LaIrNiAs2 (P4/nmm)

The starting structure is that of LaIr2As2 (P4/nmm), with half of the Ir replaced by Ni in one ordered arrangement.

The geometry is from PBE (VASP, 450 eV cutoff) under symmetry constraints. Values from the machine-learned potential MACE-MPA-0 follow a separate relaxation.

Computing times, on virtual CPUs of a shared server
Method | k-points | One run
PBE (VASP) | 7×7×3 | 1.9 min on 2 CPUs
r2SCAN (VASP) | 7×7×3 | 6.7 min on 2 CPUs
MACE-MPA-0 | n/a | under 1 s on 1 CPU
One run is the wall time to compute the 10-atom cell from scratch, at fixed geometry with those k-points, plus any analysis of its bands, orbitals and charges, which differs between methods.

The density of states is a broadened average over interpolated bands, and can be 20% or more from the value at the Fermi level itself. The properties listed below are for a state with no moment on Ni.

The crystal is tetragonal (P4/nmm). Its primitive cell in extended XYZ format, in Å:
10
Lattice="4.3504 0 0 0 4.3504 0 0 0 9.7433" pbc="T T T"
Ni 0 0 4.872
Ni 2.175 2.175 4.872
As 0 0 0
As 2.175 2.175 0
As 0 2.175 6.057
As 2.175 0 3.686
La 0 2.175 2.514
La 2.175 0 7.229
Ir 0 2.175 8.558
Ir 2.175 0 1.185

Property | PBE | MACE-MPA-0
Formation energy (eV/atom) | −0.833 | −0.831
Volume per atom (Å³) | 18.44 | 18.40
Density of states at E_F (states/eV per atom) | 0.52 | n/a
Highest phonon at Γ (cm⁻¹) | 250 | 206

It has no band gap in PBE, and the states at the Fermi level are mainly Ni d and Ir d. PBE in the program GPAW has no result, as it didn't converge within the allowed steps.

At 0 K, PBE finds no imaginary vibration at the zone centre, though MACE-MPA-0 finds it unstable, with imaginary vibration at the zone centre (down to 48i cm⁻¹).